Relaxed structures: Ca3Zn2As4

In Ca3Zn2As4, every Zn atom was replaced by Cd, In or Hg. Each began in the structure of Ca3Zn2As4, and the atoms and the lattice relaxed within its symmetry.

Ca3Zn2As4 (C2/m), relaxed in r2SCAN (our DFT code):
{"group": "C2/m", "cell": {"a": 15.427, "b": 4.169, "c": 6.748, "beta": 112.95}, "sites": [["As", "4i", 0.0043, 0.5, 0.6874], ["As", "4i", 0.2077, 0, 0.205], ["Ca", "2a", 0, 0, 0], ["Ca", "4i", 0.1414, 0, 0.5753], ["Zn", "4i", 0.1722, 0.5, 0.9731]]}

Ca3Zn2As4 (C2/m), relaxed in PBEsol (our DFT code):
{"group": "C2/m", "cell": {"a": 15.228, "b": 4.131, "c": 6.66, "beta": 112.59}, "sites": [["As", "4i", 0.0024, 0.5, 0.6885], ["As", "4i", 0.2077, 0, 0.2089], ["Ca", "2a", 0, 0, 0], ["Ca", "4i", 0.1407, 0, 0.5813], ["Zn", "4i", 0.1712, 0.5, 0.9741]]}

Ca3Zn2As4 (C2/m), relaxed in SOGGA (VASP):
{"group": "C2/m", "cell": {"a": 15.178, "b": 4.122, "c": 6.636, "beta": 112.45}, "sites": [["As", "4i", 0.0021, 0.5, 0.6889], ["As", "4i", 0.2076, 0, 0.2099], ["Ca", "2a", 0, 0, 0], ["Ca", "4i", 0.1403, 0, 0.5836], ["Zn", "4i", 0.1712, 0.5, 0.9746]]}

Ca3Zn2As4 (C2/m), relaxed in HSE06 (our DFT code):
{"group": "C2/m", "cell": {"a": 15.469, "b": 4.199, "c": 6.764, "beta": 113.01}, "sites": [["As", "4i", 0.0036, 0.5, 0.6857], ["As", "4i", 0.2078, 0, 0.2063], ["Ca", "2a", 0, 0, 0], ["Ca", "4i", 0.1411, 0, 0.5738], ["Zn", "4i", 0.1727, 0.5, 0.974]]}

Ca3Zn2As4 (C2/m), relaxed in LDA (SIESTA):
{"group": "C2/m", "cell": {"a": 14.979, "b": 4.09, "c": 6.569, "beta": 112.37}, "sites": [["As", "4i", 0.0003, 0.5, 0.6905], ["As", "4i", 0.2082, 0, 0.2128], ["Ca", "2a", 0, 0, 0], ["Ca", "4i", 0.1404, 0, 0.5845], ["Zn", "4i", 0.1709, 0.5, 0.9744]]}

Ca3Cd2As4 (C2/m), relaxed in PBEsol (our DFT code):
{"group": "C2/m", "cell": {"a": 15.448, "b": 4.297, "c": 6.826, "beta": 112.51}, "sites": [["As", "4i", 0.0082, 0.5, 0.3236], ["As", "4i", 0.2102, 0, 0.2305], ["Ca", "2a", 0, 0, 0], ["Ca", "4i", 0.1401, 0, 0.5763], ["Cd", "4i", 0.1666, 0.5, 0.9766]]}

Ca3Cd2As4 (C2/m), relaxed in SOGGA (VASP):
{"group": "C2/m", "cell": {"a": 15.382, "b": 4.289, "c": 6.787, "beta": 112.28}, "sites": [["As", "4i", 0.0082, 0.5, 0.3225], ["As", "4i", 0.2105, 0, 0.2334], ["Ca", "2a", 0, 0, 0], ["Ca", "4i", 0.1389, 0, 0.5796], ["Cd", "4i", 0.167, 0.5, 0.9786]]}

Ca3Cd2As4 (C2/m), relaxed in HSE06 (our DFT code):
{"group": "C2/m", "cell": {"a": 15.71, "b": 4.37, "c": 6.955, "beta": 113.22}, "sites": [["As", "4i", 0.008, 0.5, 0.328], ["As", "4i", 0.2096, 0, 0.2227], ["Ca", "2a", 0, 0, 0], ["Ca", "4i", 0.1427, 0, 0.5668], ["Cd", "4i", 0.1667, 0.5, 0.9729]]}

Ca3Cd2As4 (C2/m), relaxed in LDA (SIESTA):
{"group": "C2/m", "cell": {"a": 15.216, "b": 4.243, "c": 6.718, "beta": 112.32}, "sites": [["As", "4i", 0.0099, 0.5, 0.3209], ["As", "4i", 0.2109, 0, 0.2353], ["Ca", "2a", 0, 0, 0], ["Ca", "4i", 0.1391, 0, 0.5824], ["Cd", "4i", 0.1666, 0.5, 0.9775]]}

Ca3In2As4 (C2/m), relaxed in r2SCAN (our DFT code):
{"group": "C2/m", "cell": {"a": 15.885, "b": 4.169, "c": 7.286, "beta": 107.19}, "sites": [["As", "4i", 0.0235, 0.5, 0.7212], ["As", "4i", 0.2204, 0, 0.2427], ["Ca", "2a", 0, 0, 0], ["Ca", "4i", 0.1192, 0, 0.5457], ["In", "4i", 0.1684, 0.5, 0.0079]]}

Ca3In2As4 (C2/m), relaxed in PBEsol (our DFT code):
{"group": "C2/m", "cell": {"a": 15.672, "b": 4.153, "c": 7.141, "beta": 107.21}, "sites": [["As", "4i", 0.02, 0.5, 0.7133], ["As", "4i", 0.2229, 0, 0.2504], ["Ca", "2a", 0, 0, 0], ["Ca", "4i", 0.1213, 0, 0.5506], ["In", "4i", 0.1676, 0.5, 0.0106]]}

Ca3In2As4 (C2/m), relaxed in SOGGA (VASP):
{"group": "C2/m", "cell": {"a": 15.591, "b": 4.148, "c": 7.118, "beta": 107.32}, "sites": [["As", "4i", 0.0186, 0.5, 0.7111], ["As", "4i", 0.223, 0, 0.2505], ["Ca", "2a", 0, 0, 0], ["Ca", "4i", 0.1218, 0, 0.5519], ["In", "4i", 0.1674, 0.5, 0.0095]]}

Ca3In2As4 (C2/m), relaxed in HSE06 (our DFT code):
{"group": "C2/m", "cell": {"a": 15.939, "b": 4.172, "c": 7.284, "beta": 106.97}, "sites": [["As", "4i", 0.0247, 0.5, 0.7222], ["As", "4i", 0.22, 0, 0.2421], ["Ca", "2a", 0, 0, 0], ["Ca", "4i", 0.119, 0, 0.5457], ["In", "4i", 0.1687, 0.5, 0.0086]]}

Ca3In2As4 (C2/m), relaxed in LDA (SIESTA):
{"group": "C2/m", "cell": {"a": 15.491, "b": 4.12, "c": 7.071, "beta": 107.14}, "sites": [["As", "4i", 0.0187, 0.5, 0.7144], ["As", "4i", 0.2245, 0, 0.2557], ["Ca", "2a", 0, 0, 0], ["Ca", "4i", 0.1207, 0, 0.5514], ["In", "4i", 0.1673, 0.5, 0.0148]]}

Ca3Hg2As4 (C2/m), relaxed in PBEsol (our DFT code):
{"group": "C2/m", "cell": {"a": 15.526, "b": 4.351, "c": 6.663, "beta": 112.53}, "sites": [["As", "4i", 0.0138, 0.5, 0.3276], ["As", "4i", 0.2119, 0, 0.2389], ["Ca", "2a", 0, 0, 0], ["Ca", "4i", 0.1394, 0, 0.5968], ["Hg", "4i", 0.1594, 0.5, 0.9855]]}

Ca3Hg2As4 (C2/m), relaxed in SOGGA (VASP):
{"group": "C2/m", "cell": {"a": 15.455, "b": 4.344, "c": 6.624, "beta": 112.39}, "sites": [["As", "4i", 0.0138, 0.5, 0.3263], ["As", "4i", 0.2125, 0, 0.2424], ["Ca", "2a", 0, 0, 0], ["Ca", "4i", 0.1381, 0, 0.5999], ["Hg", "4i", 0.16, 0.5, 0.9882]]}

Ca3Hg2As4 (C2/m), relaxed in HSE06 (our DFT code):
{"group": "C2/m", "cell": {"a": 15.781, "b": 4.404, "c": 6.802, "beta": 113.07}, "sites": [["As", "4i", 0.0127, 0.5, 0.3314], ["As", "4i", 0.2103, 0, 0.2277], ["Ca", "2a", 0, 0, 0], ["Ca", "4i", 0.1428, 0, 0.586], ["Hg", "4i", 0.1595, 0.5, 0.9796]]}

Ca3Hg2As4 (C2/m), relaxed in LDA (SIESTA):
{"group": "C2/m", "cell": {"a": 15.235, "b": 4.3, "c": 6.515, "beta": 112.39}, "sites": [["As", "4i", 0.0168, 0.5, 0.3254], ["As", "4i", 0.2133, 0, 0.244], ["Ca", "2a", 0, 0, 0], ["Ca", "4i", 0.1389, 0, 0.6035], ["Hg", "4i", 0.1583, 0.5, 0.9849]]}

Ca3Hg2As4 (C2/m), held on the lattice of Ca3Zn2As4, relaxed in r2SCAN (our DFT code):
{"group": "C2/m", "cell": {"a": 15.427, "b": 4.169, "c": 6.748, "beta": 112.95}, "sites": [["As", "4i", 0.0099, 0.5, 0.3269], ["As", "4i", 0.2116, 0, 0.2437], ["Ca", "2a", 0, 0, 0], ["Ca", "4i", 0.1387, 0, 0.5902], ["Hg", "4i", 0.1619, 0.5, 0.9827]]}

Ca3Hg2As4 (C2/m), held on the lattice of Ca3Zn2As4, relaxed in PBEsol (our DFT code):
{"group": "C2/m", "cell": {"a": 15.229, "b": 4.13, "c": 6.661, "beta": 112.59}, "sites": [["As", "4i", 0.0105, 0.5, 0.3235], ["As", "4i", 0.2131, 0, 0.254], ["Ca", "2a", 0, 0, 0], ["Ca", "4i", 0.1356, 0, 0.5963], ["Hg", "4i", 0.1634, 0.5, 0.9874]]}

Ca3Hg2As4 (C2/m), held on the lattice of Ca3Zn2As4, relaxed in SOGGA (VASP):
{"group": "C2/m", "cell": {"a": 15.177, "b": 4.123, "c": 6.635, "beta": 112.44}, "sites": [["As", "4i", 0.0106, 0.5, 0.3225], ["As", "4i", 0.2135, 0, 0.257], ["Ca", "2a", 0, 0, 0], ["Ca", "4i", 0.1346, 0, 0.5985], ["Hg", "4i", 0.164, 0.5, 0.9891]]}

Ca3Hg2As4 (C2/m), held on the lattice of Ca3Zn2As4, relaxed in HSE06 (our DFT code):
{"group": "C2/m", "cell": {"a": 15.469, "b": 4.2, "c": 6.763, "beta": 113.01}, "sites": [["As", "4i", 0.0101, 0.5, 0.328], ["As", "4i", 0.2112, 0, 0.2397], ["Ca", "2a", 0, 0, 0], ["Ca", "4i", 0.1395, 0, 0.5878], ["Hg", "4i", 0.1624, 0.5, 0.9812]]}

Ca3Hg2As4 (C2/m), held on the lattice of Ca3Zn2As4, relaxed in LDA (SIESTA):
{"group": "C2/m", "cell": {"a": 14.98, "b": 4.09, "c": 6.568, "beta": 112.37}, "sites": [["As", "4i", 0.0135, 0.5, 0.3221], ["As", "4i", 0.2139, 0, 0.2569], ["Ca", "2a", 0, 0, 0], ["Ca", "4i", 0.135, 0, 0.6016], ["Hg", "4i", 0.1623, 0.5, 0.9859]]}
